Crystal record: HfMnCoSn (F-43m)

HfMnCoSn was derived from TiMnCoSn (F-43m) by replacing Ti by Hf.

How was it computed?
We optimised the atoms and lattice with plane-wave r2SCAN in our DFT code, keeping the symmetry. For comparison we relaxed it with the hybrid HSE06 (our DFT code) and PBEsol (our DFT code).

Computing times, on virtual CPUs of a shared AMD EPYC server
Method | k-points | One run
r2SCAN (our DFT code) | 10×10×10 | 28 s on 1 CPU
r2SCAN (VASP) | 10×10×10 | not given
PBEsol (our DFT code) | 10×10×10 | 19 s on 1 CPU
r2SCAN+SOC (VASP) | 10×10×10 | not given
r2SCAN+rVV10 (our DFT code) | 10×10×10 | 24 s on 1 CPU
HSE06 (our DFT code) | 8×8×8 | 48 s on 4 CPUs
HISS (our DFT code) | 8×8×8 | 54 s on 4 CPUs
RPA@r2SCAN (VASP) | n/a | not given
One run is the wall time to compute the 4-atom cell from scratch, at fixed geometry with those k-points, plus any analysis of its bands, orbitals and charges, which differs between methods. The RPA's time for a cell covers about twenty starts of its program, on the primitive cell and several k-meshes, which count as one run.

The properties listed below are for a state with no moment on Co or Mn. The formation energy's elemental references include antiferromagnetic fcc Mn. The density of states is a broadened average over interpolated bands, and can be 20% or more from the value at the Fermi level itself.

What does the calculation predict?
Property | r2SCAN | HSE06 | PBEsol
Band gap (eV) | 0.15 | 0.94 | 0.00
Formation energy (eV/atom) | −0.103 | 0.154 | −0.259
Volume per atom (Å³) | 14.86 | 14.81 | 14.62
Bulk modulus (GPa) | 186 | 188 | 189
Density of states at E_F (states/eV per atom) | n/a | n/a | 0.28
Shear modulus (GPa) | 114 | 128 | 103

The hybrid HISS in our DFT code disagrees on the band gap, giving 1.21 eV.

What is known of its stability?
At 0 K, PBEsol finds no imaginary vibration at the zone centre. The RPA's numerical error is about 5 meV per atom in a crystal with a clear gap and 15 in one without, or at times three times that, so it doesn't resolve smaller differences. Its formation energies count from magnetic elements whose own energies can be 0.1 to 0.2 eV per atom off. In RPA@r2SCAN (VASP), at the r2SCAN geometry, this crystal's formation energy from the elements is −0.242 eV/atom.

Where are the atoms?
The crystal is cubic (F-43m). Its primitive cell in JSON:
{"lattice_angstrom": [[0.0, 3.0976, 3.0976], [3.0976, 0.0, 3.0976], [3.0976, 3.0976, 0.0]], "species": ["Hf", "Mn", "Co", "Sn"], "fractional": [[0.0, 0.0, 0.0], [0.75, 0.75, 0.75], [0.25, 0.25, 0.25], [0.5, 0.5, 0.5]]}